Relaxed structures: Bi2Sb2Se3Te3

One point defect at a time was put into a sheet of Bi2Sb2Se3Te3: Sb-on-Te antisite (3-fold site); Bi-on-Te antisite (3-fold site); Sb-on-Te antisite (6-fold site). The perfect cell has 20 atoms. Its lattice was held, and the atoms relaxed.

A sheet of Bi2Sb2Se3Te3, relaxed in HSE06:
20
Lattice="-7.2537 -4.1996 0 7.2537 -4.1996 0 0 0 20.7546" pbc="T T F"
Te -4.736 -4.2 6.569
Te 2.518 -4.2 6.569
Se -1.296 -6.299 7.017
Se -1.296 -2.1 7.017
Bi 1.246 -6.299 8.334
Bi 1.246 -2.1 8.334
Sb -2.443 -4.2 8.48
Sb 4.811 -4.2 8.48
Te 0 -4.2 10.377
Se -3.627 -2.1 10.377
Se 3.627 -2.1 10.377
Te 0 0 10.377
Sb -4.811 -4.2 12.275
Sb 2.443 -4.2 12.275
Bi -1.246 -6.299 12.42
Bi -1.246 -2.1 12.42
Se 1.296 -6.299 13.738
Se 1.296 -2.1 13.738
Te -2.518 -4.2 14.186
Te 4.736 -4.2 14.186

A neutral Sb-on-Te antisite (3-fold site) in a sheet of Bi2Sb2Se3Te3, 20-atom cell, spin-polarized, relaxed in HSE06:
20
Lattice="-7.2537 -4.1996 0 7.2537 -4.1996 0 0 0 20.7546" pbc="T T F"
Te 2.503 -4.2 6.477
Te -4.568 -4.2 6.623
Se -1.23 -6.381 6.9
Se -1.23 -2.018 6.9
Sb 4.908 -4.2 8.159
Bi 1.232 -6.318 8.309
Bi 1.232 -2.081 8.309
Sb -2.472 -4.2 8.648
Se -3.615 -6.118 10.334
Te 7.23 -4.2 10.334
Se -3.615 -2.281 10.334
Te 0.151 -4.2 10.373
Sb -4.754 -4.2 11.971
Bi -1.287 -6.32 12.558
Sb 2.244 -4.2 12.608
Bi -1.287 -2.079 12.558
Se 1.219 -6.257 13.843
Se 1.219 -2.142 13.843
Te -2.564 -4.2 14.183
Sb 4.684 -4.2 14.28

A neutral Sb-on-Te antisite (3-fold site) in a sheet of Bi2Sb2Se3Te3, 20-atom cell, spin-polarized, relaxed in PBEsol (doubtful):
20
Lattice="-7.1998 -4.1694 0 7.1998 -4.1694 0 0 0 20.7546" pbc="T T F"
Te -4.671 -4.169 6.586
Te 2.508 -4.169 6.556
Se -1.301 -6.308 6.994
Se -1.301 -2.031 6.994
Bi 1.227 -6.258 8.353
Sb 4.793 -4.169 8.436
Bi 1.227 -2.081 8.353
Sb -2.432 -4.169 8.554
Se -3.599 -6.194 10.36
Te 0.01 -4.169 10.36
Te 7.185 -4.169 10.364
Se -3.599 -2.145 10.36
Sb -4.732 -4.169 12.152
Sb 2.431 -4.169 12.338
Bi -1.247 -6.294 12.47
Bi -1.247 -2.045 12.47
Se 1.303 -6.227 13.733
Se 1.303 -2.112 13.733
Te -2.516 -4.169 14.159
Sb 4.656 -4.169 14.22

A neutral Sb-on-Te antisite (3-fold site) in a sheet of Bi2Sb2Se3Te3, 20-atom cell, spin-polarized, relaxed in r2SCAN:
20
Lattice="-7.2896 -4.2207 0 7.2896 -4.2207 0 0 0 20.7546" pbc="T T F"
Te 2.506 -4.221 6.463
Te -4.6 -4.221 6.598
Se -1.235 -6.411 6.892
Se -1.235 -2.031 6.892
Sb 4.941 -4.221 8.166
Bi 1.25 -6.347 8.303
Bi 1.25 -2.094 8.303
Sb -2.468 -4.221 8.632
Se -3.633 -6.149 10.337
Te 7.254 -4.221 10.336
Se -3.633 -2.292 10.337
Te 0.134 -4.221 10.363
Sb -4.782 -4.221 11.999
Bi -1.295 -6.356 12.556
Sb 2.267 -4.221 12.62
Bi -1.295 -2.085 12.556
Se 1.224 -6.291 13.855
Se 1.224 -2.151 13.855
Te -2.583 -4.221 14.194
Sb 4.709 -4.221 14.29

A neutral Bi-on-Te antisite (3-fold site) in a sheet of Bi2Sb2Se3Te3, 20-atom cell, spin-polarized, relaxed in HSE06:
20
Lattice="-7.2537 -4.1996 0 7.2537 -4.1996 0 0 0 20.7546" pbc="T T F"
Te 2.507 -4.2 6.475
Te -4.576 -4.2 6.612
Se -1.231 -6.381 6.895
Se -1.231 -2.018 6.895
Sb 4.907 -4.2 8.151
Bi 1.235 -6.318 8.311
Bi 1.235 -2.081 8.311
Sb -2.475 -4.2 8.622
Se -3.614 -6.118 10.323
Te 7.231 -4.2 10.332
Se -3.614 -2.281 10.323
Te 0.148 -4.2 10.37
Sb -4.749 -4.2 11.943
Bi -1.28 -6.319 12.572
Sb 2.227 -4.2 12.587
Bi -1.28 -2.08 12.572
Se 1.216 -6.251 13.837
Se 1.216 -2.148 13.837
Te -2.559 -4.2 14.184
Bi 4.688 -4.2 14.396

A neutral Bi-on-Te antisite (3-fold site) in a sheet of Bi2Sb2Se3Te3, 20-atom cell, spin-polarized, relaxed in PBEsol:
20
Lattice="-7.1998 -4.1694 0 7.1998 -4.1694 0 0 0 20.7546" pbc="T T F"
Te -4.654 -4.169 6.572
Te 2.514 -4.169 6.551
Se -1.299 -6.303 6.99
Se -1.299 -2.036 6.99
Bi 1.232 -6.256 8.351
Sb 4.799 -4.169 8.423
Bi 1.232 -2.083 8.351
Sb -2.446 -4.169 8.537
Te 0.016 -4.169 10.344
Se -3.597 -6.193 10.365
Te 7.189 -4.169 10.368
Se -3.597 -2.146 10.365
Sb -4.726 -4.169 12.141
Sb 2.394 -4.169 12.306
Bi -1.242 -6.292 12.476
Bi -1.242 -2.046 12.476
Se 1.302 -6.214 13.728
Se 1.302 -2.125 13.728
Te -2.511 -4.169 14.16
Bi 4.631 -4.169 14.322

A neutral Bi-on-Te antisite (3-fold site) in a sheet of Bi2Sb2Se3Te3, 20-atom cell, spin-polarized, relaxed in r2SCAN:
20
Lattice="-7.2896 -4.2207 0 7.2896 -4.2207 0 0 0 20.7546" pbc="T T F"
Te 2.51 -4.221 6.461
Te -4.606 -4.221 6.587
Se -1.234 -6.409 6.885
Se -1.234 -2.032 6.885
Sb 4.941 -4.221 8.155
Bi 1.252 -6.347 8.304
Bi 1.252 -2.094 8.304
Sb -2.473 -4.221 8.607
Se -3.633 -6.15 10.327
Te 7.255 -4.221 10.335
Se -3.633 -2.292 10.327
Te 0.135 -4.221 10.359
Sb -4.775 -4.221 11.971
Bi -1.288 -6.355 12.57
Sb 2.244 -4.221 12.599
Bi -1.288 -2.087 12.57
Se 1.22 -6.286 13.85
Se 1.22 -2.156 13.85
Te -2.578 -4.221 14.194
Bi 4.714 -4.221 14.404

A neutral Sb-on-Te antisite (6-fold site) in a sheet of Bi2Sb2Se3Te3, 20-atom cell, spin-polarized, relaxed in HSE06:
20
Lattice="-7.2537 -4.1996 0 7.2537 -4.1996 0 0 0 20.7546" pbc="T T F"
Te -4.743 -4.2 6.593
Te 2.645 -4.2 6.62
Se -1.276 -6.3 7.027
Se -1.276 -2.099 7.027
Bi 1.244 -6.329 8.397
Bi 1.244 -2.07 8.397
Sb -2.445 -4.2 8.484
Sb 4.874 -4.2 8.474
Te 0 -4.2 10.377
Se -3.627 -2.1 10.377
Se 3.627 -2.1 10.377
Sb 0 0 10.377
Sb -4.874 -4.2 12.281
Sb 2.445 -4.2 12.27
Bi -1.244 -6.329 12.358
Bi -1.244 -2.07 12.358
Se 1.276 -6.3 13.727
Se 1.276 -2.099 13.727
Te -2.645 -4.2 14.135
Te 4.743 -4.2 14.161

A neutral Sb-on-Te antisite (6-fold site) in a sheet of Bi2Sb2Se3Te3, 20-atom cell, spin-polarized, relaxed in PBEsol (doubtful):
20
Lattice="-7.1998 -4.1694 0 7.1998 -4.1694 0 0 0 20.7546" pbc="T T F"
Te -4.702 -4.169 6.584
Te 2.566 -4.169 6.62
Se -1.296 -6.257 7.026
Se -1.296 -2.082 7.026
Bi 1.217 -6.282 8.391
Bi 1.217 -2.057 8.391
Sb -2.439 -4.169 8.508
Sb 4.816 -4.169 8.539
Te 0 -4.169 10.377
Se -3.6 -2.085 10.377
Se 3.6 -2.085 10.377
Sb 0 0 10.377
Sb -4.816 -4.169 12.216
Sb 2.439 -4.169 12.247
Bi -1.217 -6.282 12.364
Bi -1.217 -2.057 12.364
Se 1.296 -6.257 13.728
Se 1.296 -2.082 13.728
Te -2.566 -4.169 14.135
Te 4.702 -4.169 14.171

A neutral Sb-on-Te antisite (6-fold site) in a sheet of Bi2Sb2Se3Te3, 20-atom cell, spin-polarized, relaxed in r2SCAN:
20
Lattice="-7.2896 -4.2207 0 7.2896 -4.2207 0 0 0 20.7546" pbc="T T F"
Te -4.77 -4.221 6.572
Te 2.648 -4.221 6.604
Se -1.282 -6.331 7.009
Se -1.282 -2.11 7.009
Bi 1.246 -6.362 8.386
Bi 1.246 -2.079 8.386
Sb -2.454 -4.221 8.474
Sb 4.897 -4.221 8.475
Te 0 -4.221 10.377
Se -3.645 -2.11 10.377
Se 3.645 -2.11 10.377
Sb 0 0 10.377
Sb -4.897 -4.221 12.279
Sb 2.454 -4.221 12.28
Bi -1.246 -6.362 12.369
Bi -1.246 -2.079 12.369
Se 1.282 -6.331 13.745
Se 1.282 -2.11 13.745
Te -2.648 -4.221 14.151
Te 4.77 -4.221 14.183
